Relaxed structures: LaVO4

In LaVO4, a fraction x of the V atoms was replaced by Nb. Every composition used one cell of 12 atoms with 2 of these sites, and the atoms and the lattice relaxed.

LaVO4 (I41/amd), relaxed in OFR2 (VASP):
{"group": "I4_1/amd", "origin": 2, "cell": {"a": 7.423, "c": 6.502}, "sites": [["La", "4b", 0, 0.25, 0.375], ["O", "16h", 0, 0.0718, 0.7069], ["V", "4a", 0, 0.25, 0.875]]}

La2NbVO8 (I-4m2), relaxed in PBEsol (VASP):
{"group": "I-4m2", "cell": {"a": 7.488, "c": 6.661}, "sites": [["La", "2a", 0, 0, 0], ["La", "2c", 0, 0.5, 0.25], ["Nb", "2b", 0, 0, 0.5], ["O", "8i", 0, 0.1846, 0.3172], ["O", "8i", 0, 0.3223, 0.9134], ["V", "2d", 0, 0.5, 0.75]]}

La2NbVO8 (I-4m2), relaxed in OFR2 (VASP):
{"group": "I-4m2", "cell": {"a": 7.485, "c": 6.669}, "sites": [["La", "2a", 0, 0, 0], ["La", "2c", 0, 0.5, 0.25], ["Nb", "2b", 0, 0, 0.5], ["O", "8i", 0, 0.1849, 0.3171], ["O", "8i", 0, 0.322, 0.9132], ["V", "2d", 0, 0.5, 0.75]]}

LaNbO4 (I41/amd), relaxed in OFR2 (VASP):
{"group": "I4_1/amd", "origin": 2, "cell": {"a": 7.544, "c": 6.826}, "sites": [["La", "4b", 0, 0.25, 0.375], ["Nb", "4a", 0, 0.25, 0.875], ["O", "16h", 0, 0.0648, 0.6977]]}
